Relaxed structures: C6H4S4

In C6H4S4, every H atom was replaced by F, Cl or Br. Each began in the structure of C6H4S4, and the atoms and the lattice relaxed within its symmetry.

C6F4S4 (P21/c), relaxed in rVV10:
{"group": "P2_1/c", "cell": {"a": 8.109, "b": 3.852, "c": 13.906, "beta": 99.44}, "sites": [["C", "4e", 0.0638, 0.5742, 0.5311], ["C", "4e", 0.2456, 0.6377, 0.178], ["C", "4e", 0.3426, 0.6537, 0.1087], ["F", "4e", 0.2953, 0.0019, 0.767], ["F", "4e", 0.4998, 0.0303, 0.3802], ["S", "4e", 0.0396, 0.7009, 0.6512], ["S", "4e", 0.2608, 0.6583, 0.4955]]}

C6F4S4 (P21/c), relaxed in HSE06+D3(BJ):
{"group": "P2_1/c", "cell": {"a": 8.222, "b": 3.853, "c": 14.081, "beta": 99.91}, "sites": [["C", "4e", 0.0628, 0.5738, 0.5303], ["C", "4e", 0.2442, 0.6485, 0.1749], ["C", "4e", 0.3368, 0.6589, 0.1064], ["F", "4e", 0.2939, 0.5219, 0.2621], ["F", "4e", 0.4897, 0.5423, 0.1167], ["S", "4e", 0.0435, 0.6904, 0.6483], ["S", "4e", 0.2525, 0.6647, 0.4949]]}

C6Cl4S4 (P21/c), relaxed in rVV10:
{"group": "P2_1/c", "cell": {"a": 9.097, "b": 3.806, "c": 15.897, "beta": 97.05}, "sites": [["C", "4e", 0.056, 0.5713, 0.5268], ["C", "4e", 0.2189, 0.6662, 0.1572], ["C", "4e", 0.3082, 0.6772, 0.0953], ["Cl", "4e", 0.2725, 0.5142, 0.2579], ["Cl", "4e", 0.4896, 0.5418, 0.1079], ["S", "4e", 0.0355, 0.6839, 0.6333], ["S", "4e", 0.2331, 0.661, 0.4952]]}

C6Cl4S4 (P21/c), relaxed in r2SCAN+rVV10:
{"group": "P2_1/c", "cell": {"a": 9.014, "b": 3.784, "c": 16.256, "beta": 97.61}, "sites": [["C", "4e", 0.0562, 0.5714, 0.5264], ["C", "4e", 0.2186, 0.6642, 0.1536], ["C", "4e", 0.3085, 0.6761, 0.094], ["Cl", "4e", 0.2719, 0.512, 0.2514], ["Cl", "4e", 0.4899, 0.5409, 0.1068], ["S", "4e", 0.0352, 0.6848, 0.6293], ["S", "4e", 0.2334, 0.66, 0.4969]]}

C6Cl4S4 (P21/c), relaxed in HSE06+D3(BJ):
{"group": "P2_1/c", "cell": {"a": 8.921, "b": 3.822, "c": 16.534, "beta": 97.44}, "sites": [["C", "4e", 0.0556, 0.5713, 0.5262], ["C", "4e", 0.2158, 0.6698, 0.152], ["C", "4e", 0.3082, 0.6818, 0.0945], ["Cl", "4e", 0.2656, 0.5235, 0.2484], ["Cl", "4e", 0.4913, 0.5524, 0.108], ["S", "4e", 0.031, 0.6846, 0.6263], ["S", "4e", 0.2351, 0.6588, 0.4989]]}

C6Br4S4 (P21/c), relaxed in r2SCAN+D3(BJ):
{"group": "P2_1/c", "cell": {"a": 6.918, "b": 5.979, "c": 15.646, "beta": 109.53}, "sites": [["Br", "4e", 0.2664, 0.6366, 0.2149], ["Br", "4e", 0.2699, 0.1184, 0.3575], ["C", "4e", 0.0003, 0.0897, 0.0263], ["C", "4e", 0.1026, 0.0713, 0.6337], ["C", "4e", 0.1027, 0.5786, 0.8932], ["S", "4e", 0.2267, 0.7082, 0.467], ["S", "4e", 0.2276, 0.2247, 0.0919]]}

C6Br4S4 (P21/c), relaxed in rVV10:
{"group": "P2_1/c", "cell": {"a": 6.842, "b": 5.944, "c": 15.625, "beta": 109.53}, "sites": [["Br", "4e", 0.2671, 0.6526, 0.2153], ["Br", "4e", 0.2789, 0.1253, 0.3561], ["C", "4e", 0.0001, 0.0898, 0.0268], ["C", "4e", 0.1023, 0.0637, 0.634], ["C", "4e", 0.106, 0.574, 0.8923], ["S", "4e", 0.2316, 0.2295, 0.0924], ["S", "4e", 0.232, 0.7062, 0.4651]]}

C6Br4S4 (P21/c), relaxed in HSE06+D3(BJ):
{"group": "P2_1/c", "cell": {"a": 6.877, "b": 5.943, "c": 15.579, "beta": 109.49}, "sites": [["Br", "4e", 0.2633, 0.6391, 0.2144], ["Br", "4e", 0.2736, 0.1205, 0.3592], ["C", "4e", 0.0002, 0.5892, 0.4735], ["C", "4e", 0.1005, 0.0705, 0.6339], ["C", "4e", 0.105, 0.578, 0.8935], ["S", "4e", 0.227, 0.2241, 0.0929], ["S", "4e", 0.2283, 0.7068, 0.467]]}
